Crystal record: ZrW2MoN4 (Pmm2)

ZrW2MoN4 was built from TiW2MoN4 (Pmm2; itself made from WN by substitution) by replacing Ti by Zr.

How was it computed?
We optimised the atoms and lattice with plane-wave PBE in Quantum ESPRESSO, keeping the symmetry. For comparison we relaxed it with the machine-learned potential SevenNet-0 and revPBE (VASP).

Computing times, on virtual CPUs of a shared server
Method | k-points | One run
PBE (Quantum ESPRESSO) | 14×7×8 | 2 min on 8 CPUs
revPBE (VASP) | 14×7×8 | not given
r2SCAN (VASP) | 14×7×8 | not given
SevenNet-0 | n/a | under 1 s on 1 CPU
One run is the wall time to compute the 8-atom cell from scratch, at fixed geometry with those k-points, plus any analysis of its bands, orbitals and charges, which differs between methods.

The density of states is a broadened average over interpolated bands, and can be 20% or more from the value at the Fermi level itself.

Where are the atoms?
The crystal is orthorhombic (Pmm2). Its primitive cell in fractional coordinates:
a, b, c = 2.927, 5.804, 5.053 Å; α, β, γ = 90°, 90°, 90°
N 0.5 0.7342 0.1699
N 0.5 0.2658 0.1699
N 0 0.7371 0.6631
N 0 0.2629 0.6631
Zr 0 0 0.9998
Mo 0.5 0 0.5034
W 0 0.5 0.9958
W 0.5 0.5 0.5017

What does the calculation predict?
Formation energy (eV/atom): PBE gives −0.597, SevenNet-0 gives −0.602, revPBE gives −0.449
Volume per atom (Å³): PBE gives 10.73, SevenNet-0 gives 10.63, revPBE gives 10.86
Bulk modulus (GPa): SevenNet-0 gives 317
Density of states at E_F (states/eV per atom): PBE gives 0.41, revPBE gives 0.42

It has no band gap in PBE, and the states at the Fermi level are mainly Mo d and W d. Local-orbital PBEsol in the program SIESTA disagrees on the formation energy, giving −1.031 eV/atom.

What is known of its stability?
At 0 K, SevenNet-0 finds no imaginary vibration in a supercell of 32 atoms.